Relaxed structures: Au2SnTe3

Films of Au2SnTe3 with (100) faces were cut to different thicknesses. Each has the bulk's composition, and bare surfaces. Indices refer to the conventional cell of the ordered crystal (Imm2). On the cubic axes of the simpler crystal in which Sn and Au aren't told apart, (100) is of the type {110}. The in-plane lattice was held at the bulk's, and all atoms relaxed.

The (100) surface of Au2SnTe3 (Imm2), 4.6 Å film, relaxed in PBEsol (VASP):
12
Lattice="13.3992 0 0 0 6.2638 0 0 0 15.2772" pbc="T T F"
Te 6.7 3.062 6.289
Te 2.661 3.548 6.374
Te 10.738 3.548 6.374
Sn 0 3.955 7.106
Au 5.004 4.726 7.433
Au 8.395 4.726 7.433
Au 1.695 1.594 7.844
Au 11.704 1.594 7.844
Sn 6.7 0.823 8.172
Te 4.038 0.416 8.904
Te 9.361 0.416 8.904
Te 0 6.194 8.988

The (100) surface of Au2SnTe3 (Imm2), 6.8 Å film, relaxed in PBEsol (VASP):
18
Lattice="13.3992 0 0 0 6.2638 0 0 0 17.5544" pbc="T T F"
Te 2.395 3.071 6.23
Te 11.005 3.071 6.23
Te 6.7 3.273 6.423
Au 4.437 4.487 7.132
Au 8.962 4.487 7.132
Sn 0 4.026 7.254
Te 0 0.197 8.777
Te 4.28 0.296 8.777
Te 9.119 0.296 8.777
Sn 6.7 1.784 8.777
Au 2.159 2.25 8.777
Au 11.24 2.25 8.777
Sn 0 4.026 10.301
Au 4.437 4.487 10.422
Au 8.962 4.487 10.422
Te 6.7 3.273 11.131
Te 2.395 3.071 11.324
Te 11.005 3.071 11.324

The (100) surface of Au2SnTe3 (Imm2), 9.1 Å film, relaxed in PBEsol (VASP):
24
Lattice="13.3992 0 0 0 6.2638 0 0 0 19.8316" pbc="T T F"
Te 6.7 3.256 6.422
Sn 0 5.068 6.378
Te 2.033 3.064 6.567
Te 11.367 3.064 6.567
Au 4.334 4.199 7.047
Au 9.065 4.199 7.047
Te 4.238 0.071 8.632
Te 9.161 0.071 8.632
Sn 6.7 1.506 8.593
Au 2.089 1.848 8.942
Au 11.311 1.848 8.942
Te 0 0.142 8.96
Te 6.7 3.274 10.872
Au 4.611 4.98 10.889
Au 8.788 4.98 10.889
Te 2.461 3.203 11.2
Te 10.938 3.203 11.2
Sn 0 4.638 11.238
Au 2.365 1.067 12.785
Au 11.034 1.067 12.785
Te 4.667 6.196 13.264
Te 8.732 6.196 13.264
Te 0 0.125 13.41
Sn 6.7 1.936 13.454
